Crystal record: TaFeN4 (P21212)

TaFeN4 was modelled from RuN2 (Pnnm) by making a 2 + 2 superlattice of Ru and Fe (001) planes, then replacing Ru by Ta.

Method
r2SCAN: meta-GGA DFT (our DFT code), gave the structure
HSE06: hybrid DFT (our DFT code), relaxed for itself
PBEsol: plane-wave DFT (our DFT code), relaxed for itself

Computing times, on virtual CPUs of a shared AMD EPYC server
Method | k-points | One run
r2SCAN (our DFT code) | 8×7×6 | 90 s on 1 CPU
r2SCAN (VASP) | 8×7×6 | not given
PBEsol (our DFT code) | 8×7×6 | 53 s on 1 CPU
r2SCAN (our DFT code, second run) | 8×7×6 | 59 s on 1 CPU
OFR2 (VASP) | 8×7×6 | not given
HSE06 (our DFT code) | 8×7×6 | 2.2 min on 6 CPUs
HSEsol (our DFT code) | 8×7×6 | 2.3 min on 6 CPUs
PBEsol+DMFT (w2dynamics) | 8×8×6 | not given
One run is the wall time to compute the 12-atom cell from scratch, at fixed geometry with those k-points, plus any analysis of its bands, orbitals and charges, which differs between methods. DMFT's k-points and times are for primitive cells, which can have fewer atoms, and one run covers its bands and all the iterations of its loop.

A machine-learned potential finds that this structure, once disturbed, distorts and gains at least 50 meV per atom. The properties listed below are for a state with no moment on Fe. HSE06 tends to make a metal's bands too wide and its moments too large, so a GGA is often nearer to measurement. The density of states is a broadened average over interpolated bands, and can be 20% or more from the value at the Fermi level itself.

Structure
The crystal is orthorhombic (P21212). Its primitive cell in extended XYZ format, in Å:
12
Lattice="4.0152 0 0 0 4.6486 0 0 0 5.7522" pbc="T T T"
N 3.481 2.751 0.245
N 3.414 2.706 3.004
N 0.534 1.898 0.245
N 0.601 1.942 3.004
N 1.473 4.222 1.193
N 1.407 4.267 4.186
N 2.542 0.427 1.193
N 2.608 0.382 4.186
Fe 0 0 5.689
Fe 2.008 2.324 1.502
Ta 0 0 2.562
Ta 2.008 2.324 4.628

Properties
Property | Method and value
Formation energy (eV/atom) | r2SCAN gives −0.060, HSE06 gives 0.163, PBEsol gives −0.186
Volume per atom (Å³) | r2SCAN gives 8.95, HSE06 gives 8.94, PBEsol gives 8.75
Density of states within 0.4 eV of E_F (states/eV per atom) | r2SCAN gives 0.45, HSE06 gives 0.30, PBEsol gives 0.43

It has no band gap in r2SCAN, and the states at the Fermi level are mainly Fe d and N p. It has none in HSE06 or HSEsol either. In VASP, r2SCAN gives a formation energy of −0.102 eV/atom. Dynamical mean-field theory (PBEsol+DMFT in w2dynamics; U = 7.2 eV and J = 0.82 eV on Fe d; a static U of 6 eV on N p) describes the paramagnet at 600 K. Such results depend on U and J, and some true Mott insulators stay metals. The paramagnet is a Fermi liquid. It has a mass enhancement of 1.7 and no large unscreened d moment.

Stability
At 0 K, the machine-learned potential PET-OMat-S finds it unstable, with imaginary vibration at the zone centre (down to 183i cm⁻¹).